Relaxed structures from a DFT study of interstitial Ta in Sb2Te3 (R-3m)

They can include metastable forms and reference structures, such as a clean host or a free molecule. Learned potentials proposed many of the starting structures, and made any amorphous part.

A periodic cell (Sb38TaTe57, charge +2, net moment 1 μB), relaxed in r2SCAN+rVV10:
96
Lattice="-4.2864 9.8991 -10.3073 -15.0026 3.7122 0 -4.2864 12.3739 10.3073" pbc="T T T"
Sb -17.143 12.332 -8.348
Sb -12.832 12.313 -8.345
Sb -8.539 12.36 -8.259
Te -17.138 14.786 -6.652
Te -4.248 7.396 -6.6
Te -14.968 11.122 -6.632
Te -10.693 11.123 -6.614
Te -6.391 11.125 -6.601
Te -12.843 14.807 -6.623
Te -8.563 14.836 -6.611
Te -17.118 17.302 -3.767
Te -10.715 6.178 -3.658
Te -6.42 6.187 -3.674
Te -17.102 9.905 -3.676
Te -12.832 9.898 -3.65
Te -8.561 9.866 -3.686
Te -4.268 9.881 -3.673
Te -14.968 13.594 -3.671
Te -6.388 13.567 -3.678
Te -8.488 17.253 -3.651
Te -12.777 17.422 -3.705
Te -10.683 13.595 -3.646
Sb -15.008 16.132 -2.143
Sb -17.06 19.715 -2.065
Sb -12.86 4.93 -1.955
Sb -4.239 4.997 -1.987
Sb -10.712 8.647 -1.976
Sb -6.416 8.637 -1.984
Sb -8.555 12.333 -2.005
Sb -17.139 12.373 -1.987
Sb -6.347 16.036 -1.974
Sb -8.49 19.72 -1.974
Sb -8.568 5.006 -1.93
Sb -14.963 8.646 -1.947
Sb -12.794 12.352 -1.916
Sb -19.318 16.032 -1.929
Sb -10.529 16.018 -1.864
Sb -12.806 19.79 -1.761
Te -6.314 11.182 -0.062
Te -10.698 3.684 0.013
Te -6.394 3.706 -0.013
Te -2.127 3.675 -0.029
Te -12.837 7.405 0.01
Te -4.277 7.434 0.013
Te -14.984 11.121 0.029
Te -10.681 11.111 0.042
Te -8.541 14.827 -0.022
Te -17.099 14.851 0.023
Te -12.84 14.85 0.032
Te -19.214 18.531 0.03
Te -14.987 18.523 0.037
Te -10.663 18.534 0.049
Te -21.414 22.243 -0.032
Te -17.109 22.232 -0.011
Te -8.566 22.237 0.002
Te -12.82 22.275 0.049
Te -8.557 7.434 0.051
Sb -14.975 6.15 1.941
Sb -4.163 9.942 1.863
Sb -10.781 13.603 1.918
Sb -10.692 6.071 1.974
Sb -6.469 6.194 2.016
Sb -17.157 9.903 1.998
Sb -12.929 9.923 1.971
Sb -8.439 9.988 2.041
Sb -14.962 13.617 2.005
Sb -6.24 13.607 1.979
Sb -17.051 17.335 2.04
Sb -12.804 17.321 2.011
Sb -8.528 17.294 2.031
Sb -19.208 21.038 1.991
Sb -14.944 21.02 1.983
Sb -10.678 21.026 2.025
Te -15.017 8.647 3.659
Te -17.138 12.367 3.666
Te -12.84 12.368 3.688
Te -19.231 16.07 3.69
Te -14.957 16.069 3.729
Te -10.687 16.063 3.687
Te -6.365 16.066 3.68
Te -17.109 19.803 3.71
Te -12.83 19.794 3.71
Te -6.301 8.603 3.819
Te -8.538 12.453 3.781
Te -10.961 8.478 3.87
Ta -8.756 9.757 4.786
Te -6.545 11.026 6.603
Te -14.942 11.098 6.622
Te -10.559 11.094 6.612
Te -17.116 14.812 6.645
Te -8.55 14.898 6.649
Te -19.278 18.545 6.643
Te -12.812 14.864 6.673
Sb -14.938 13.575 8.333
Sb -6.428 13.658 8.343
Sb -10.665 13.757 8.407

A periodic cell (Sb20TaTe30, charge +3), relaxed in r2SCAN+rVV10 with forces of up to 0.14 eV/Å left:
51
Lattice="10.7161 -3.7122 0 -4.2864 2.4748 -10.3073 0 14.8487 0" pbc="T T T"
Te -4.264 2.486 -10.276
Te 0 2.513 -10.288
Te 4.294 9.869 -10.257
Te -2.116 13.712 -10.252
Ta -2.33 11.079 -9.325
Sb 6.386 1.231 -8.327
Sb 2.164 1.304 -8.306
Sb -0.024 4.909 -8.316
Sb 4.222 4.915 -8.346
Sb -2.185 8.35 -8.345
Sb 2.083 8.653 -8.31
Sb 4.322 12.438 -8.317
Sb -2.156 16.146 -8.267
Sb 6.117 8.789 -8.219
Sb 0.265 12.548 -8.141
Te 4.27 0.042 -6.604
Te 6.359 3.746 -6.622
Te -2.187 3.779 -6.592
Te 2.073 3.757 -6.568
Te 4.194 7.423 -6.578
Te -0.063 7.474 -6.604
Te 2.245 11.127 -6.561
Te -1.945 11.204 -6.615
Te 6.423 11.174 -6.551
Te 0.021 14.953 -6.549
Te 0.027 2.402 -3.77
Te 6.453 -1.268 -3.684
Te 4.303 2.443 -3.706
Te 8.538 2.471 -3.734
Te 2.099 6.225 -3.726
Te 6.34 6.247 -3.737
Te -0.006 9.935 -3.698
Te 8.602 9.935 -3.658
Te 4.313 9.912 -3.616
Te 2.194 13.569 -3.637
Sb 2.108 8.682 -2.167
Sb 2.121 1.209 -2.06
Sb -0.06 4.925 -2.12
Sb 8.463 4.968 -2.126
Sb 8.569 -2.44 -2.004
Sb 6.383 1.263 -1.974
Sb 4.257 4.948 -2.012
Sb 6.435 8.711 -1.956
Sb -0.047 12.408 -1.936
Sb 4.316 12.434 -1.905
Te 6.393 3.738 -0.053
Te 10.518 3.651 -0.121
Te 8.575 0.04 0.001
Te 2.104 3.696 -0.005
Te 4.351 7.44 -0.018
Te 6.515 11.176 0

A periodic cell (Sb38TaTe57, charge +1), relaxed in r2SCAN+rVV10:
96
Lattice="-4.2864 9.8991 -10.3073 -15.0026 3.7122 0 -4.2864 12.3739 10.3073" pbc="T T T"
Sb -17.162 12.391 -8.355
Sb -12.928 12.39 -8.423
Sb -8.614 12.393 -8.397
Te -4.316 7.452 -6.701
Te -15.032 11.14 -6.714
Te -10.737 11.166 -6.705
Te -6.46 11.152 -6.703
Te -8.61 14.845 -6.677
Te -17.146 14.865 -6.68
Te -12.888 14.855 -6.717
Te -10.477 6.404 -3.946
Te -17.141 9.888 -3.685
Te -12.878 9.945 -3.687
Te -4.315 9.899 -3.695
Te -15.016 13.637 -3.68
Te -10.74 13.621 -3.665
Te -6.468 13.624 -3.71
Te -17.172 17.336 -3.698
Te -12.89 17.33 -3.695
Te -8.642 17.359 -3.651
Te -6.393 6.216 -3.649
Te -8.561 9.96 -3.629
Sb -8.523 4.959 -2.067
Sb -14.953 8.615 -2.084
Sb -4.258 4.972 -1.975
Sb -10.73 8.75 -2.009
Sb -17.159 12.396 -2.047
Sb -8.553 12.41 -1.958
Sb -12.877 12.45 -1.957
Sb -19.303 16.097 -2.047
Sb -15.056 16.104 -1.978
Sb -10.781 16.073 -2.011
Sb -6.458 16.099 -2.042
Sb -17.192 19.812 -1.99
Sb -12.95 19.793 -2.041
Sb -6.436 8.706 -1.924
Sb -8.805 19.767 -1.891
Te -10.754 3.742 -0.085
Te -12.87 7.398 -0.076
Te -17.18 14.817 -0.102
Te -19.352 18.584 -0.086
Te -6.462 3.742 -0.046
Te -2.138 3.712 -0.027
Te -8.592 7.438 -0.045
Te -4.278 7.453 0.018
Te -15.026 11.101 -0.03
Te -10.738 11.154 -0.038
Te -6.422 11.166 -0.014
Te -12.902 14.899 -0.009
Te -8.579 14.867 0.006
Te -15.014 18.594 -0.025
Te -10.825 18.573 -0.034
Te -8.673 22.227 0.038
Te -21.442 22.285 -0.01
Te -17.165 22.271 -0.036
Te -12.906 22.271 -0.02
Sb -17.201 17.315 1.726
Sb -15.052 13.421 1.817
Sb -10.745 6.184 1.919
Sb -6.476 6.196 1.91
Sb -12.86 9.808 1.876
Sb -8.585 9.894 1.901
Sb -10.794 13.612 1.931
Sb -8.658 17.361 1.929
Sb -19.451 21.066 1.856
Sb -10.705 21.089 1.874
Sb -15.034 6.198 1.962
Sb -17.196 9.831 1.973
Sb -4.288 9.855 1.981
Sb -6.529 13.668 1.958
Sb -12.937 17.395 2.128
Sb -14.978 21.013 2.062
Te -14.988 8.643 3.631
Te -10.705 8.656 3.6
Te -6.438 8.681 3.615
Te -17.14 12.314 3.609
Te -12.894 12.339 3.57
Te -8.611 12.393 3.604
Te -15.24 16.123 3.647
Te -10.744 16.096 3.646
Te -6.521 16.158 3.594
Te -17.212 19.609 3.638
Te -19.164 16.169 3.666
Te -12.879 19.835 3.729
Ta -16.955 17.437 5.482
Te -19.413 18.535 6.42
Te -17.222 14.768 6.524
Te -15.03 11.16 6.632
Te -10.77 11.166 6.602
Te -12.873 14.856 6.604
Te -6.496 11.149 6.666
Te -8.566 14.855 6.687
Sb -17.263 17.219 8.227
Sb -10.754 13.629 8.298
Sb -14.957 13.641 8.353
Sb -6.536 13.566 8.46

A periodic cell (Sb38TaTe57, charge +1), relaxed in r2SCAN+rVV10 with forces of up to 0.15 eV/Å left:
96
Lattice="-4.2864 9.8991 -10.3073 -15.0026 3.7122 0 -4.2864 12.3739 10.3073" pbc="T T T"
Sb -12.915 12.393 -8.399
Sb -8.605 12.389 -8.358
Sb -17.169 12.392 -8.333
Te -4.311 7.446 -6.652
Te -15.029 11.129 -6.663
Te -10.722 11.143 -6.656
Te -6.445 11.143 -6.653
Te -12.898 14.852 -6.667
Te -8.615 14.846 -6.649
Te -17.165 14.861 -6.642
Te -10.54 6.35 -3.87
Te -6.429 6.2 -3.7
Te -17.168 9.909 -3.715
Te -12.884 9.936 -3.71
Te -8.589 9.946 -3.685
Te -4.317 9.908 -3.733
Te -15.029 13.629 -3.72
Te -10.745 13.617 -3.703
Te -6.455 13.621 -3.735
Te -17.164 17.33 -3.73
Te -12.887 17.33 -3.73
Te -8.631 17.316 -3.706
Sb -17.184 12.401 -2.056
Sb -6.456 16.095 -2.051
Sb -8.539 4.929 -2.014
Sb -4.291 4.948 -2.016
Sb -14.991 8.66 -2.048
Sb -6.468 8.685 -1.985
Sb -10.764 8.772 -1.983
Sb -12.889 12.446 -1.988
Sb -8.574 12.403 -1.99
Sb -19.318 16.094 -2.039
Sb -15.051 16.107 -2.012
Sb -10.791 16.085 -2.018
Sb -17.177 19.799 -2.02
Sb -12.927 19.796 -2.033
Sb -8.724 19.781 -1.999
Te -10.702 3.695 -0.051
Te -12.886 7.4 -0.097
Te -17.173 14.839 -0.074
Te -19.334 18.573 -0.066
Te -15.023 18.586 -0.054
Te -6.444 3.714 -0.027
Te -2.156 3.692 -0.046
Te -8.6 7.433 -0.04
Te -4.302 7.454 0.007
Te -15.036 11.136 -0.008
Te -10.738 11.166 -0.029
Te -6.436 11.161 -0.024
Te -12.895 14.881 -0.017
Te -8.59 14.863 0.004
Te -10.81 18.575 -0.049
Te -8.643 22.234 -0.003
Te -21.453 22.271 0.005
Te -17.165 22.259 -0.029
Te -12.896 22.265 -0.011
Sb -17.176 17.342 1.782
Sb -6.467 6.206 1.935
Sb -12.868 9.827 1.919
Sb -8.567 9.914 1.935
Sb -4.264 9.856 1.944
Sb -15.037 13.472 1.869
Sb -6.497 13.686 1.932
Sb -8.644 17.372 1.931
Sb -19.427 21.072 1.906
Sb -10.695 21.092 1.915
Sb -15.031 6.188 1.964
Sb -10.73 6.192 1.954
Sb -17.187 9.847 1.958
Sb -10.773 13.639 1.953
Sb -14.962 21.056 1.996
Sb -12.932 17.406 2.073
Te -10.725 8.653 3.642
Te -6.434 8.678 3.644
Te -17.157 12.31 3.633
Te -12.906 12.337 3.611
Te -8.602 12.395 3.64
Te -6.54 16.152 3.62
Te -15.018 8.641 3.656
Te -15.176 16.139 3.713
Te -10.771 16.125 3.67
Te -19.182 16.173 3.688
Te -17.178 19.663 3.695
Te -12.863 19.843 3.71
Ta -17.063 17.422 5.56
Te -19.479 18.659 6.351
Te -17.18 14.703 6.461
Te -15.027 11.136 6.589
Te -6.485 11.134 6.595
Te -10.758 11.154 6.57
Te -12.879 14.837 6.589
Te -8.601 14.846 6.621
Sb -14.957 13.599 8.329
Sb -10.76 13.594 8.31
Sb -6.487 13.613 8.332
Sb -17.175 17.21 8.286

A periodic cell (Sb20TaTe30, charge +1), relaxed in r2SCAN+rVV10 with forces of up to 0.21 eV/Å left:
51
Lattice="10.7161 -3.7122 0 -4.2864 2.4748 -10.3073 0 14.8487 0" pbc="T T T"
Te 2.197 6.208 -10.263
Te 0.053 9.908 -10.234
Sb 6.435 1.148 -8.371
Sb 2.134 1.181 -8.395
Sb 0.06 4.951 -8.356
Sb 4.185 12.346 -8.363
Sb -2.126 16.094 -8.389
Sb 4.352 4.842 -8.294
Sb -2.104 8.673 -8.332
Sb 2.072 8.73 -8.343
Sb -0.056 12.417 -8.318
Sb 6.286 8.682 -8.126
Te 4.241 0.006 -6.686
Te 6.465 3.637 -6.658
Te -2.133 3.68 -6.688
Te 2.168 3.682 -6.673
Te -0.008 7.425 -6.646
Te 2.072 11.202 -6.632
Te -0.043 14.899 -6.643
Te 6.338 11.291 -6.477
Te 4.189 7.37 -6.427
Te -1.926 11.034 -6.318
Ta 6.463 8.644 -5.298
Te 6.52 6.087 -3.856
Te 8.593 9.924 -3.858
Te 4.212 9.92 -3.832
Te 6.39 -1.132 -3.65
Te -0.034 2.499 -3.656
Te 8.599 2.478 -3.654
Te 2.188 6.143 -3.673
Te 0.123 9.813 -3.652
Te 2.146 13.599 -3.676
Te 4.271 2.517 -3.631
Sb 6.557 8.635 -2.136
Sb 8.488 -2.368 -2.011
Sb 2.07 1.256 -1.969
Sb 8.688 4.968 -1.97
Sb 0.107 12.305 -1.972
Sb 6.412 1.337 -1.948
Sb -0.003 5.01 -1.946
Sb 4.26 4.951 -1.928
Sb 2.198 8.587 -1.913
Sb 4.259 12.374 -1.948
Te 2.092 11.126 -0.062
Te 10.663 11.123 -0.054
Te 4.252 -0.023 -0.015
Te 8.572 0.002 -0.007
Te 2.17 3.739 -0.018
Te 8.553 7.432 -0.008
Te 0.03 7.484 0
Te 6.385 11.072 -0.042

A periodic cell (Sb38TaTe57, charge +1), relaxed in r2SCAN+rVV10:
96
Lattice="-4.2864 9.8991 -10.3073 -15.0026 3.7122 0 -4.2864 12.3739 10.3073" pbc="T T T"
Sb -12.871 12.319 -8.367
Sb -17.171 12.372 -8.376
Sb -8.575 12.342 -8.309
Te -4.265 7.414 -6.665
Te -15.004 11.135 -6.689
Te -10.723 11.118 -6.663
Te -17.146 14.812 -6.7
Te -12.853 14.821 -6.664
Te -8.577 14.83 -6.674
Te -6.422 11.125 -6.65
Te -8.586 9.895 -3.658
Te -15.058 13.63 -3.675
Te -10.709 13.623 -3.659
Te -6.414 13.594 -3.661
Te -17.249 17.291 -3.669
Te -12.85 17.505 -3.711
Te -10.712 6.206 -3.638
Te -6.418 6.23 -3.623
Te -17.136 9.909 -3.643
Te -12.856 9.921 -3.639
Te -4.288 9.896 -3.641
Te -8.488 17.283 -3.632
Sb -15.131 16.08 -2.05
Sb -12.847 4.955 -1.971
Sb -14.974 8.672 -1.965
Sb -10.701 8.679 -1.966
Sb -6.415 8.688 -1.965
Sb -17.118 12.38 -1.959
Sb -8.563 12.382 -2.006
Sb -10.592 16.086 -1.962
Sb -6.389 16.062 -1.953
Sb -17.184 19.695 -1.956
Sb -8.559 5.037 -1.905
Sb -4.255 5.021 -1.937
Sb -12.802 12.37 -1.935
Sb -19.365 16.021 -1.902
Sb -8.487 19.757 -1.933
Sb -12.845 19.807 -1.803
Te -10.703 3.708 -0.005
Te -6.417 3.707 -0.018
Te -2.147 3.693 -0.035
Te -12.853 7.422 0.015
Te -8.578 7.445 0.034
Te -4.292 7.463 0.017
Te -14.99 11.139 0.009
Te -10.76 11.159 -0.01
Te -6.44 11.163 0.025
Te -8.576 14.846 -0.041
Te -17.119 14.872 -0.029
Te -12.861 14.879 0.018
Te -19.218 18.543 -0.006
Te -14.992 18.541 0.044
Te -10.69 18.55 0.01
Te -21.43 22.274 -0.049
Te -17.105 22.27 -0.024
Te -12.844 22.296 0.02
Sb -10.69 6.141 1.916
Sb -4.307 9.897 1.944
Sb -15 13.602 1.947
Sb -10.867 13.656 1.9
Sb -19.232 21.038 1.949
Sb -14.99 21.017 1.946
Sb -6.47 6.136 1.982
Sb -14.988 6.162 1.952
Sb -17.145 9.893 1.959
Sb -12.867 9.879 1.953
Sb -8.578 10.034 2.025
Sb -6.334 13.619 2.02
Sb -17.113 17.316 2.005
Sb -12.868 17.334 1.994
Sb -8.569 17.321 1.952
Sb -10.716 21.03 1.981
Te -15.004 8.638 3.619
Te -17.158 12.373 3.61
Te -12.862 12.372 3.648
Te -10.706 16.093 3.636
Te -6.381 16.098 3.624
Te -8.567 12.489 3.733
Te -19.256 16.078 3.686
Te -14.995 16.065 3.673
Te -17.147 19.807 3.652
Te -12.853 19.809 3.664
Te -10.907 8.475 3.901
Te -6.241 8.574 3.873
Ta -8.603 9.855 4.749
Te -10.567 11.031 6.59
Te -6.539 11.071 6.632
Te -14.977 11.099 6.654
Te -17.117 14.85 6.661
Te -12.82 14.877 6.658
Te -8.559 14.94 6.67
Te -19.282 18.582 6.665
Sb -14.926 13.614 8.287
Sb -10.658 13.695 8.312
Sb -6.44 13.683 8.354
Te -4.294 12.358 10.278

A periodic cell (Sb38TaTe57, charge +1), relaxed in r2SCAN+rVV10:
96
Lattice="-4.2864 9.8991 -10.3073 -15.0026 3.7122 0 -4.2864 12.3739 10.3073" pbc="T T T"
Te -19.257 13.563 -10.239
Sb -12.808 12.379 -8.416
Sb -17.199 12.167 -8.268
Sb -8.513 12.366 -8.31
Te -10.709 11.127 -6.693
Te -12.818 14.833 -6.675
Te -4.393 7.25 -6.566
Te -6.384 11.088 -6.615
Te -8.518 14.819 -6.615
Te -14.785 11.08 -6.422
Te -17.037 15.079 -6.381
Ta -17.148 12.389 -5.576
Te -8.552 9.797 -3.659
Te -4.051 9.773 -3.703
Te -17.086 10.081 -3.683
Te -15.101 13.512 -3.715
Te -6.372 13.481 -3.719
Te -8.597 17.309 -3.666
Te -10.688 6.112 -3.593
Te -6.444 6.057 -3.613
Te -12.759 9.799 -3.626
Te -10.67 13.567 -3.65
Te -12.853 17.301 -3.633
Te -17.115 17.433 -3.616
Sb -8.454 12.304 -2.051
Sb -4.257 4.941 -1.963
Sb -6.403 8.52 -2.023
Sb -12.723 12.287 -1.975
Sb -14.998 16.136 -1.981
Sb -6.401 16.133 -1.98
Sb -12.802 19.801 -1.972
Sb -8.551 19.762 -1.957
Sb -12.86 4.908 -1.942
Sb -8.604 4.866 -1.86
Sb -10.648 8.582 -1.927
Sb -14.862 8.659 -1.924
Sb -10.697 16.069 -1.944
Sb -19.241 16.196 -1.941
Sb -17.096 19.849 -1.942
Sb -17.081 12.369 -1.789
Te -21.403 22.126 -0.087
Te -6.365 3.692 0.029
Te -2.097 3.687 0.038
Te -12.862 7.396 -0.002
Te -8.481 7.378 -0.003
Te -4.264 7.375 -0.004
Te -10.707 11.106 -0.05
Te -6.371 11.067 -0.049
Te -12.858 14.798 -0.028
Te -8.534 14.775 -0.02
Te -19.271 18.544 -0.044
Te -14.996 18.527 -0.037
Te -10.696 18.52 -0.002
Te -12.827 22.249 0.029
Te -17.125 22.303 0.019
Te -10.746 3.662 0.055
Te -14.938 11.089 0.053
Te -17.114 14.848 0.06
Sb -10.635 6.127 1.938
Sb -6.421 13.506 1.923
Sb -10.734 13.564 1.914
Sb -8.566 17.161 1.871
Sb -12.848 17.272 1.917
Sb -14.969 6.127 2.002
Sb -6.369 6.156 2.005
Sb -17.092 9.857 1.977
Sb -12.819 9.885 1.985
Sb -8.509 9.879 1.977
Sb -4.234 9.882 1.97
Sb -15.002 13.586 2.004
Sb -17.122 17.279 1.972
Sb -19.297 20.983 2.037
Sb -15 21.023 1.952
Sb -10.771 21.052 1.988
Te -14.96 8.643 3.648
Te -10.639 8.624 3.603
Te -8.547 12.349 3.622
Te -19.26 16.041 3.645
Te -10.691 16.018 3.589
Te -6.405 16.002 3.625
Te -12.866 19.746 3.623
Te -17.138 19.77 3.635
Te -6.408 8.647 3.658
Te -17.11 12.359 3.676
Te -12.813 12.355 3.662
Te -14.968 16.072 3.656
Te -14.981 11.146 6.641
Te -10.679 11.142 6.664
Te -6.405 11.129 6.667
Te -17.148 14.814 6.663
Te -12.827 14.822 6.676
Te -8.528 14.829 6.697
Te -19.257 18.538 6.684
Sb -14.98 13.582 8.316
Sb -10.685 13.594 8.351
Sb -6.349 13.599 8.381

A periodic cell (Sb20TaTe30, charge -1), relaxed in r2SCAN+rVV10:
51
Lattice="10.7161 -3.7122 0 -4.2864 2.4748 -10.3073 0 14.8487 0" pbc="T T T"
Te -4.243 9.88 -10.283
Te -2.177 13.647 -10.251
Te 0.138 9.817 -10.111
Sb 2.109 1.193 -8.359
Sb 6.439 1.231 -8.444
Sb -0.024 4.888 -8.386
Sb -2.144 8.675 -8.388
Sb 4.298 4.919 -8.321
Sb 2.198 8.496 -8.302
Sb 6.438 8.678 -8.327
Sb -0.041 12.343 -8.322
Sb 4.24 12.379 -8.341
Sb -2.159 16.078 -8.324
Te 4.277 0.041 -6.691
Te 2.115 3.742 -6.676
Te 6.38 3.705 -6.713
Te -2.194 3.813 -6.642
Te -2.139 11.115 -6.635
Te 6.397 11.158 -6.628
Te -0.058 14.913 -6.631
Te -0.093 7.34 -6.487
Te 4.515 7.315 -6.358
Te 2.046 11.383 -6.39
Ta 2.183 8.712 -5.577
Te 4.222 9.823 -3.884
Te 6.386 -1.403 -3.809
Te -0.058 2.475 -3.74
Te 4.228 2.472 -3.742
Te 8.524 2.477 -3.734
Te 2.155 6.334 -3.75
Te 8.582 9.794 -3.693
Te 2.139 13.695 -3.72
Te 6.556 6.113 -3.639
Te 0.24 9.726 -3.63
Sb 6.336 1.212 -2.087
Sb -0.112 4.972 -2.052
Sb 8.482 -2.452 -2.003
Sb 2.053 1.281 -1.995
Sb 4.356 4.932 -2.048
Sb 6.519 8.574 -1.99
Sb -0.01 12.392 -1.974
Sb 4.205 12.435 -2.038
Sb 8.604 4.843 -1.859
Sb 2.27 8.634 -1.803
Te 6.426 3.595 -0.206
Te 4.267 -0.008 -0.077
Te 8.543 0.018 -0.103
Te 10.666 11.093 -0.058
Te 2.152 3.766 -0.045
Te 8.544 7.402 -0.02
Te 6.377 11.11 -0.03

A periodic cell (Sb38TaTe57, charge -1), relaxed in r2SCAN+rVV10:
96
Lattice="-4.2864 9.8991 -10.3073 -15.0026 3.7122 0 -4.2864 12.3739 10.3073" pbc="T T T"
Te -19.246 13.587 -10.282
Sb -8.493 12.367 -8.396
Sb -12.726 12.252 -8.299
Sb -17.125 12.368 -8.281
Te -4.3 7.373 -6.666
Te -6.406 11.123 -6.676
Te -17.098 14.817 -6.591
Te -8.526 14.844 -6.64
Te -15.24 10.949 -6.389
Te -10.486 11.071 -6.442
Te -12.772 15.068 -6.388
Ta -12.912 12.314 -5.636
Te -14.777 13.484 -3.776
Te -12.79 10.103 -3.747
Te -10.785 13.547 -3.689
Te -17.094 17.281 -3.669
Te -6.401 6.143 -3.593
Te -10.666 6.17 -3.602
Te -17.223 9.769 -3.602
Te -8.477 9.832 -3.614
Te -4.269 9.832 -3.648
Te -6.371 13.603 -3.639
Te -8.549 17.319 -3.625
Te -12.835 17.43 -3.612
Sb -15.025 8.614 -1.961
Sb -17.16 12.245 -2.023
Sb -8.501 12.327 -1.979
Sb -19.191 16.104 -1.971
Sb -10.722 16.118 -1.97
Sb -14.97 16.194 -1.971
Sb -12.749 4.929 -1.861
Sb -8.536 4.942 -1.925
Sb -6.349 8.635 -1.921
Sb -10.59 8.666 -1.933
Sb -12.846 12.345 -1.852
Sb -6.409 16.08 -1.936
Sb -8.511 19.798 -1.95
Sb -17.125 19.893 -1.914
Sb -12.811 19.857 -1.931
Sb -4.337 4.867 -1.838
Te -2.056 3.724 0.008
Te -12.808 7.421 0.037
Te -8.584 7.423 0
Te -4.186 7.413 -0.003
Te -14.96 11.115 0.036
Te -10.662 11.121 0.028
Te -6.416 11.129 -0.034
Te -17.098 14.808 -0.013
Te -8.57 14.821 -0.024
Te -12.828 14.85 0.044
Te -19.255 18.527 -0.013
Te -14.983 18.536 -0.038
Te -10.706 18.53 -0.019
Te -17.121 22.18 0.017
Te -21.409 22.256 0.035
Te -12.839 22.298 0.029
Te -10.66 3.659 0.116
Te -6.442 3.699 0.097
Sb -6.439 13.599 1.924
Sb -17.142 17.251 1.944
Sb -8.558 17.295 1.945
Sb -6.374 6.147 2.001
Sb -14.944 6.174 1.993
Sb -10.688 6.153 2.024
Sb -17.109 9.882 2.027
Sb -12.835 9.884 1.962
Sb -8.564 9.911 1.995
Sb -4.25 9.895 1.956
Sb -14.976 13.575 1.955
Sb -10.724 13.599 1.988
Sb -12.844 17.255 1.974
Sb -19.292 21.012 1.989
Sb -10.693 21.01 1.969
Sb -14.985 20.964 2.051
Te -6.382 8.664 3.63
Te -6.433 16.023 3.627
Te -19.269 16.085 3.63
Te -14.959 8.63 3.683
Te -10.683 8.664 3.666
Te -17.139 12.371 3.664
Te -12.839 12.362 3.666
Te -8.545 12.375 3.664
Te -14.99 16.05 3.651
Te -10.7 16.064 3.662
Te -17.119 19.762 3.669
Te -12.828 19.758 3.655
Te -6.386 11.146 6.681
Te -14.995 11.156 6.678
Te -10.683 11.18 6.673
Te -17.094 14.847 6.71
Te -12.847 14.839 6.69
Te -8.539 14.842 6.702
Te -19.236 18.525 6.725
Sb -10.661 13.616 8.35
Sb -14.944 13.598 8.383
Sb -6.356 13.58 8.408

A periodic cell (Sb20TaTe30, charge -1), relaxed in r2SCAN+rVV10:
51
Lattice="10.7161 -3.7122 0 -4.2864 2.4748 -10.3073 0 14.8487 0" pbc="T T T"
Te 0.076 2.415 -10.273
Te 2.172 6.224 -10.286
Te -2.07 13.603 -10.292
Te -4.248 17.27 -10.255
Te 4.278 2.544 -10.195
Te -0.04 9.851 -10.148
Te 2.155 13.72 -10.008
Sb -2.089 8.531 -8.455
Sb 6.426 8.603 -8.412
Sb 6.43 1.236 -8.276
Sb 4.324 4.833 -8.284
Sb 0.034 4.921 -8.335
Sb -0.072 12.364 -8.267
Sb 4.21 12.467 -8.282
Sb -2.028 16.159 -8.33
Sb 2.135 1.31 -8.173
Sb 2.19 8.701 -8.239
Te -2.237 10.937 -6.732
Te 6.398 3.68 -6.571
Te -2.117 3.753 -6.602
Te 0.008 7.415 -6.631
Te 4.317 7.43 -6.608
Te 6.508 11.125 -6.645
Te 4.279 0.037 -6.51
Te 2.123 3.863 -6.488
Te 2.106 11.182 -6.548
Te 0.044 14.914 -6.512
Te -1.708 13.115 -4.279
Te 4.216 9.745 -4.102
Ta 6.812 10.826 -3.913
Te 6.579 -1.199 -3.814
Te -0.001 2.321 -3.661
Te 2.275 13.49 -3.699
Te 4.341 2.49 -3.619
Te 8.588 2.474 -3.646
Te 2.143 6.185 -3.639
Te 0.095 9.826 -3.6
Te 6.435 6.325 -3.547
Sb 4.534 12.175 -2.143
Sb 8.403 -2.6 -1.982
Sb 2.148 1.167 -1.987
Sb -0.036 4.859 -2.002
Sb 4.278 5.022 -1.97
Sb 8.545 5.064 -1.98
Sb 0.126 12.343 -1.965
Sb 6.3 8.985 -1.901
Sb 6.431 1.437 -1.811
Sb 2.112 8.603 -1.809
Te 2.137 3.582 -0.036
Te 0.016 7.376 -0.039
Te 8.527 7.534 -0.038

A periodic cell (Sb20TaTe30, charge -1), relaxed in r2SCAN+rVV10:
51
Lattice="10.7161 -3.7122 0 -4.2864 2.4748 -10.3073 0 14.8487 0" pbc="T T T"
Te 4.309 2.429 -10.261
Te 2.166 6.13 -10.287
Te 6.426 6.177 -10.289
Te -0.049 9.901 -10.3
Te 2.139 13.651 -10.269
Te 0.053 2.583 -10.18
Te -2.104 6.253 -10.145
Sb 4.219 12.349 -8.511
Sb 6.5 8.706 -8.375
Sb 2.028 1.349 -8.318
Sb 6.592 1.28 -8.334
Sb 4.348 4.949 -8.281
Sb -2.114 8.645 -8.294
Sb 2.17 8.553 -8.329
Sb -0.042 12.368 -8.313
Sb -2.226 16.13 -8.289
Sb 0.043 4.957 -8.233
Te 2.135 10.991 -6.788
Te 4.268 -0.035 -6.708
Te 6.389 11.153 -6.669
Te 6.442 3.709 -6.582
Te 4.279 7.419 -6.628
Te -2.167 11.237 -6.563
Te -0.158 14.952 -6.641
Te -2.146 3.745 -6.535
Te 2.143 3.761 -6.54
Te 0 7.507 -6.534
Te 1.478 13.16 -4.433
Ta 3.642 -0.308 -4.068
Te 4.453 2.418 -3.796
Te 6.331 -1.182 -3.724
Te 8.675 2.395 -3.667
Te -0.055 9.822 -3.67
Te 0.033 2.431 -3.646
Te 2.205 6.167 -3.604
Te 6.418 6.163 -3.647
Te 8.463 9.894 -3.639
Te 4.255 9.964 -3.633
Sb 2.319 1.2 -2.155
Sb 4.229 12.711 -2.06
Sb 8.579 4.899 -1.984
Sb 6.33 8.778 -1.991
Sb -0.148 12.305 -1.981
Sb 6.58 1.267 -1.863
Sb 0.062 4.906 -1.945
Sb 4.343 5.049 -1.86
Sb 2.144 8.724 -1.943
Sb 8.693 -2.51 -1.819
Te 0.035 0.003 -0.132
Te 8.547 7.353 -0.058
Te 2.115 11.197 -0.003
